Relaxed structures: Y8GeAs3Te3

One point defect at a time was put into Y8GeAs3Te3: N interstitial; H interstitial. The perfect cell has 30 atoms. Its lattice was held, and the atoms relaxed.

A neutral N interstitial in Y8GeAs3Te3 (R-3m), 30-atom cell, relaxed in r2SCAN:
{"group": "R-3m", "cell": {"a": 8.363, "c": 41.971}, "sites": [["As", "18h", 0.0003, 0.5002, 0.2487], ["Ge", "6c", 0, 0, 0.2446], ["N", "3b", 0, 0, 0.5], ["Te", "9d", 0, 0.5, 0.5], ["Te", "9e", 0, 0.5, 0], ["Y", "6c", 0, 0, 0.1209], ["Y", "6c", 0, 0, 0.3818], ["Y", "18h", 0.0148, 0.5074, 0.3833], ["Y", "18h", 0.0423, 0.5212, 0.127]]}

A neutral N interstitial in Y8GeAs3Te3 (R-3m), 30-atom cell, relaxed in PBEsol:
{"group": "R-3m", "cell": {"a": 8.255, "c": 41.385}, "sites": [["As", "18h", 0.0004, 0.5002, 0.7488], ["Ge", "6c", 0, 0, 0.2564], ["N", "3a", 0, 0, 0], ["Te", "9d", 0, 0.5, 0.5], ["Te", "9e", 0, 0.5, 0], ["Y", "6c", 0, 0, 0.1185], ["Y", "6c", 0, 0, 0.3788], ["Y", "18h", 0.016, 0.508, 0.8833], ["Y", "18h", 0.0439, 0.5219, 0.6275]]}

A neutral H interstitial in Y8GeAs3Te3 (R-3m), 30-atom cell, relaxed in r2SCAN:
{"group": "R3m", "cell": {"a": 8.363, "c": 41.971}, "sites": [["As", "9b", 0.0003, 0.5001, 0.9829], ["As", "9b", 0.1689, 0.3379, 0.8173], ["Ge", "3a", 0, 0, 0.4811], ["Ge", "3a", 0, 0, 0.9819], ["H", "3a", 0, 0, 0.7689], ["Te", "9b", 0.0006, 0.5003, 0.233], ["Te", "9b", 0.1672, 0.3344, 0.0664], ["Y", "3a", 0, 0, 0.113], ["Y", "3a", 0, 0, 0.3523], ["Y", "3a", 0, 0, 0.6136], ["Y", "3a", 0, 0, 0.8533], ["Y", "9b", 0.1684, 0.3367, 0.9455], ["Y", "9b", 0.1688, 0.3376, 0.6859], ["Y", "9b", 0.1711, 0.3422, 0.1859], ["Y", "9b", 0.1767, 0.3533, 0.4451]]}

A neutral H interstitial in Y8GeAs3Te3 (R-3m), 30-atom cell, relaxed in PBEsol:
{"group": "R3m", "cell": {"a": 8.255, "c": 41.385}, "sites": [["As", "9b", 0.0006, 0.5003, 0.0006], ["As", "9b", 0.0036, 0.5018, 0.4999], ["Ge", "3a", 0, 0, 0.0023], ["Ge", "3a", 0, 0, 0.5027], ["H", "3a", 0, 0, 0.218], ["Te", "9b", 0.0015, 0.5007, 0.2507], ["Te", "9b", 0.1669, 0.3338, 0.084], ["Y", "3a", 0, 0, 0.1303], ["Y", "3a", 0, 0, 0.3704], ["Y", "3a", 0, 0, 0.6312], ["Y", "3a", 0, 0, 0.871], ["Y", "9b", 0.0049, 0.5025, 0.3719], ["Y", "9b", 0.0063, 0.5031, 0.631], ["Y", "9b", 0.0076, 0.5038, 0.131], ["Y", "9b", 0.0186, 0.5093, 0.8722]]}
